Relaxed structures: Cs2TeO4

In Cs2TeO4, a fraction x of the Te atoms was replaced by Se. Every composition used one cell of 14 atoms with 2 of these sites, and the atoms and the lattice relaxed.

Cs2TeO4 (I4/mmm), relaxed in r2SCAN (VASP):
{"group": "I4/mmm", "cell": {"a": 4.052, "c": 15.555}, "sites": [["Cs", "4e", 0, 0, 0.341], ["O", "4c", 0, 0.5, 0], ["O", "4e", 0, 0, 0.1188], ["Te", "2a", 0, 0, 0]]}

Cs4TeSeO8 (Cmmm), unstable to distortion according to a learned potential, relaxed in PBEsol (VASP):
{"group": "Cmmm", "cell": {"a": 5.7, "b": 15.122, "c": 5.701}, "sites": [["Cs", "4i", 0, 0.3463, 0], ["Cs", "4j", 0, 0.1547, 0.5], ["O", "4i", 0, 0.1126, 0], ["O", "4j", 0, 0.3765, 0.5], ["O", "8o", 0.2466, 0, 0.2457], ["Se", "2a", 0, 0, 0], ["Te", "2c", 0, 0.5, 0.5]]}

Cs2SeO4 (Fmmm), relaxed in r2SCAN (VASP):
{"group": "Fmmm", "cell": {"a": 5.673, "b": 5.675, "c": 15.102}, "sites": [["Cs", "8i", 0, 0, 0.348], ["O", "8e", 0.25, 0.25, 0], ["O", "8i", 0, 0, 0.1122], ["Se", "4a", 0, 0, 0]]}

Cs2SeO4 (Fmmm), relaxed in PBEsol (VASP):
{"group": "Fmmm", "cell": {"a": 5.673, "b": 5.674, "c": 14.934}, "sites": [["Cs", "8i", 0, 0, 0.349], ["O", "8e", 0.25, 0.25, 0], ["O", "8i", 0, 0, 0.1145], ["Se", "4a", 0, 0, 0]]}
